Relaxed structures: RuP4

Films of RuP4 with (010) faces were cut to different thicknesses. Each has the bulk's composition, and bare surfaces. The in-plane lattice was held at the bulk's, and all atoms relaxed.

RuP4 (P21/c), relaxed in HSE06:
{"group": "P2_1/c", "cell": {"a": 4.674, "b": 4.663, "c": 7.096, "beta": 99.35}, "sites": [["P", "4e", 0.2145, 0.6922, 0.2485], ["P", "4e", 0.3801, 0.1486, 0.5888], ["Ru", "2a", 0, 0, 0]]}

The (010) surface of RuP4 (P21/c), 4.7 Å film, relaxed in HSE06:
10
Lattice="7.0953 0.0033 0 -0.7622 4.612 0 0 0 17.1138" pbc="T T F"
P 4.408 3.578 6.516
P 0.931 2.455 6.916
Ru 2.564 4.125 7.56
P 6.018 2.775 7.813
P 1.531 0.91 8.428
P 5.079 0.912 8.686
P 2.47 2.774 9.301
Ru 6.112 4.127 9.554
P 4.479 2.457 10.198
P 0.86 3.576 10.598

The (010) surface of RuP4 (P21/c), 4.7 Å film, relaxed in PBEsol:
10
Lattice="7.0847 0 0 -0.7632 4.5995 0 0 0 17.1138" pbc="T T F"
P 4.402 3.586 6.508
P 0.954 2.464 6.936
Ru 2.547 4.115 7.576
P 6.003 2.758 7.798
P 1.516 0.876 8.435
P 5.058 0.876 8.679
P 2.461 2.758 9.316
Ru 6.09 4.115 9.538
P 4.496 2.464 10.178
P 0.86 3.586 10.605

The (010) surface of RuP4 (P21/c), 4.7 Å film, relaxed in r2SCAN:
10
Lattice="7.1221 -0.0072 0 -0.7719 4.6395 0 0 0 17.1138" pbc="T T F"
P 4.406 3.569 6.5
P 0.937 2.473 6.906
Ru 2.573 4.145 7.573
P 6.037 2.79 7.791
P 1.536 0.923 8.417
P 5.097 0.92 8.697
P 2.476 2.793 9.323
Ru 6.134 4.142 9.541
P 4.499 2.469 10.208
P 0.845 3.573 10.614

The (010) surface of RuP4 (P21/c), 7.0 Å film, relaxed in HSE06:
15
Lattice="7.0953 0.0033 0 -0.7622 4.612 0 0 0 19.443" pbc="T T F"
P 5.084 4.255 6.442
P 0.157 1.554 6.606
Ru 2.962 4.566 7.567
P 6.029 2.94 7.985
P 1.595 0.888 8.203
P 5.174 1.04 8.875
P 2.471 2.843 8.973
Ru 0 0 9.722
P 3.862 1.772 10.47
P 1.159 3.575 10.568
P 4.738 3.727 11.24
P 0.304 1.676 11.458
Ru 3.371 0.049 11.876
P 6.176 3.061 12.837
P 1.249 0.361 13.001

The (010) surface of RuP4 (P21/c), 7.0 Å film, relaxed in PBEsol:
15
Lattice="7.0847 0 0 -0.7632 4.5995 0 0 0 19.443" pbc="T T F"
P 5.009 4.288 6.475
P 0.14 1.584 6.589
Ru 2.942 4.589 7.59
P 6.013 2.956 7.995
P 1.581 0.876 8.18
P 5.172 1.038 8.897
P 2.483 2.845 8.938
Ru 0 0 9.722
P 3.839 1.754 10.505
P 1.15 3.562 10.546
P 4.741 3.723 11.263
P 0.309 1.643 11.448
Ru 3.38 0.011 11.853
P 6.181 3.016 12.854
P 1.313 0.311 12.968

The (010) surface of RuP4 (P21/c), 7.0 Å film, relaxed in r2SCAN:
15
Lattice="7.1221 -0.0072 0 -0.7719 4.6395 0 0 0 19.443" pbc="T T F"
P 5.052 4.271 6.442
P 0.149 1.576 6.58
Ru 2.964 4.6 7.576
P 6.04 2.95 7.97
P 1.593 0.898 8.176
P 5.19 1.041 8.89
P 2.482 2.862 8.95
Ru 0 0 9.722
P 3.868 1.77 10.493
P 1.16 3.591 10.553
P 4.757 3.734 11.267
P 0.31 1.682 11.473
Ru 3.386 0.032 11.867
P 6.201 3.056 12.863
P 1.298 0.361 13.001

The (010) surface of RuP4 (P21/c), 9.3 Å film, relaxed in HSE06:
20
Lattice="7.0953 0.0033 0 -0.7622 4.612 0 0 0 21.7723" pbc="T T F"
P 5.051 4.198 6.455
P 0.112 1.501 6.606
Ru 2.916 4.508 7.559
P 6.009 2.896 7.997
P 1.548 0.846 8.207
P 5.131 0.993 8.854
P 2.404 2.812 8.974
Ru 6.307 4.613 9.775
P 3.83 1.733 10.405
P 1.143 3.59 10.608
P 4.691 3.592 11.165
P 0.283 1.731 11.367
Ru 2.759 4.611 11.997
P 5.951 2.814 12.798
P 1.584 0.991 12.918
P 5.095 0.848 13.566
P 2.461 2.894 13.775
Ru -0.631 4.506 14.213
P 3.66 1.503 15.166
P 1.503 4.196 15.317

The (010) surface of RuP4 (P21/c), 9.3 Å film, relaxed in PBEsol:
20
Lattice="7.0847 0 0 -0.7632 4.5995 0 0 0 21.7723" pbc="T T F"
P 4.995 4.207 6.483
P 0.107 1.515 6.592
Ru 2.906 4.504 7.574
P 6.009 2.904 8.016
P 1.545 0.814 8.189
P 5.141 0.973 8.864
P 2.411 2.802 8.942
Ru 6.304 4.589 9.778
P 3.819 1.711 10.413
P 1.15 3.578 10.604
P 4.692 3.578 11.169
P 0.277 1.711 11.36
Ru 2.761 4.589 11.994
P 5.953 2.802 12.83
P 1.598 0.973 12.909
P 5.087 0.814 13.584
P 2.467 2.904 13.756
Ru -0.636 4.504 14.198
P 3.65 1.515 15.18
P 1.453 4.207 15.289

The (010) surface of RuP4 (P21/c), 9.3 Å film, relaxed in r2SCAN:
20
Lattice="7.1221 -0.0072 0 -0.7719 4.6395 0 0 0 21.7723" pbc="T T F"
P 5.029 4.205 6.442
P 0.113 1.512 6.569
Ru 2.926 4.53 7.558
P 6.03 2.899 7.967
P 1.553 0.85 8.174
P 5.153 0.99 8.856
P 2.415 2.83 8.949
Ru 7.101 -0.004 9.771
P 3.846 1.738 10.408
P 1.148 3.609 10.6
P 4.709 3.605 11.173
P 0.285 1.742 11.364
Ru 3.54 -0.001 12.001
P 5.976 2.826 12.823
P 1.592 0.994 12.916
P 5.114 0.846 13.598
P 2.469 2.903 13.805
Ru -0.635 4.534 14.214
P 3.674 1.508 15.203
P 1.468 4.208 15.33

The (010) surface of RuP4 (P21/c), 11.6 Å film, relaxed in HSE06:
25
Lattice="7.0953 0.0033 0 -0.7622 4.612 0 0 0 24.1015" pbc="T T F"
P 5.094 4.246 6.452
P 0.152 1.549 6.608
Ru 2.966 4.549 7.563
P 6.048 2.942 7.996
P 1.593 0.89 8.202
P 5.175 1.038 8.861
P 2.448 2.852 8.973
Ru 0.022 0.048 9.769
P 3.862 1.769 10.412
P 1.19 3.625 10.607
P 4.729 3.636 11.148
P 0.355 1.758 11.368
Ru 3.548 0.002 12.051
P 5.978 2.857 12.733
P 1.604 0.979 12.953
P 5.143 0.99 13.495
P 2.472 2.846 13.69
Ru 6.311 4.567 14.332
P 3.885 1.764 15.129
P 1.158 3.577 15.241
P 4.741 3.725 15.9
P 0.285 1.674 16.105
Ru 3.367 0.066 16.539
P 6.181 3.066 17.493
P 1.239 0.37 17.65

The (010) surface of RuP4 (P21/c), 11.6 Å film, relaxed in PBEsol:
25
Lattice="7.0847 0 0 -0.7632 4.5995 0 0 0 24.1015" pbc="T T F"
P 5.032 4.271 6.478
P 0.138 1.577 6.596
Ru 2.947 4.554 7.58
P 6.037 2.963 8.015
P 1.583 0.87 8.184
P 5.173 1.032 8.873
P 2.445 2.853 8.941
Ru 0.021 0.057 9.77
P 3.838 1.751 10.427
P 1.187 3.629 10.602
P 4.719 3.631 11.147
P 0.35 1.749 11.356
Ru 3.542 0 12.051
P 5.971 2.85 12.745
P 1.602 0.969 12.954
P 5.135 0.97 13.5
P 2.484 2.848 13.675
Ru 6.301 4.542 14.331
P 3.877 1.746 15.16
P 1.149 3.567 15.228
P 4.738 3.729 15.918
P 0.285 1.637 16.087
Ru 3.374 0.045 16.522
P 6.184 3.023 17.506
P 1.29 0.328 17.624

The (010) surface of RuP4 (P21/c), 11.6 Å film, relaxed in r2SCAN:
25
Lattice="7.1221 -0.0072 0 -0.7719 4.6395 0 0 0 24.1015" pbc="T T F"
P 5.07 4.256 6.43
P 0.149 1.561 6.563
Ru 2.97 4.572 7.554
P 6.064 2.946 7.958
P 1.593 0.894 8.164
P 5.19 1.038 8.855
P 2.452 2.873 8.938
Ru 0.021 0.057 9.758
P 3.87 1.775 10.405
P 1.188 3.645 10.591
P 4.743 3.647 11.149
P 0.355 1.768 11.357
Ru 3.561 -0.004 12.051
P 5.995 2.865 12.744
P 1.608 0.985 12.953
P 5.162 0.987 13.51
P 2.48 2.857 13.696
Ru 6.329 4.575 14.343
P 3.898 1.76 15.163
P 1.16 3.595 15.246
P 4.757 3.738 15.938
P 0.286 1.686 16.144
Ru 3.38 0.06 16.548
P 6.201 3.072 17.538
P 1.281 0.377 17.672
